Crystal record: Cd2Sn2S3Se (R3m)

This crystal was modelled from Pb2Sn2S3Se (R3m; itself made from PbS by substitution) by replacing Pb by Cd.

How was it computed?
PBEsol: plane-wave DFT (our DFT code), gave the structure
HSE06: hybrid DFT (our DFT code), relaxed for itself
PET-OMAD-S: machine-learned potential, relaxed for itself

Computing times, on virtual CPUs of a shared AMD EPYC server
Method | k-points | One run
PBEsol (our DFT code) | 6×6×6 | 36 s on 1 CPU
r2SCAN (our DFT code) | 6×6×6 | 39 s on 1 CPU
MS-PBEl (VASP) | 6×6×6 | not given
TPSSh (VASP) | 4×4×4 | not given
HSE06 (our DFT code) | 4×4×4 | 61 s on 2 CPUs
HSE06 (VASP) | 4×4×4 | not given
PET-OMAD-S | n/a | under 1 s on 1 CPU
One run is the wall time to compute the 8-atom cell from scratch, at fixed geometry with those k-points, plus any analysis of its bands, orbitals and charges, which differs between methods. Semilocal runs correct the energies, forces and stresses of HSE06 (our DFT code) for a coarse k-mesh, and a single run's time leaves them out.

A machine-learned potential finds that this structure, once disturbed, distorts and gains at least 31 meV per atom. The formation energy's elemental references include the S8 molecule. The HSE06 k-mesh is coarse, which can put its gap about 0.1 eV off.

Where are the atoms?
The crystal is trigonal (R3m). Its primitive cell in POSCAR format:
Cd2Sn2S3Se
1.0
0 3.4543 -1.9943
0 0 -3.9887
-12.9304 -1.1514 1.9943
S Se Sn Cd
3 1 2 2
Direct
0.1271 0.1271 0.3813
0.8806 0.8806 0.6419
0.6236 0.6236 0.8709
0.3699 0.3699 0.1097
0.7497 0.7497 0.2492
0.5033 0.5033 0.5099
0.9945 0.9945 0.9836
0.2512 0.2512 0.7535

What does the calculation predict?
Property | PBEsol | HSE06 | PET-OMAD-S
Band gap (eV) | 0.00 | 0.51 | n/a
Formation energy (eV/atom) | −0.495 | −0.489 | −0.484
Volume per atom (Å³) | 22.27 | 23.06 | 22.25
Bulk modulus (GPa) | 69 | n/a | 65
Harmonic-mean electron mass (m_e) | n/a | 0.190 | n/a
Shear modulus (GPa) | 28 | n/a | 24

It has no band gap in PBEsol.

What is known of its stability?
At 0 K, PBEsol finds no imaginary vibration at the zone centre.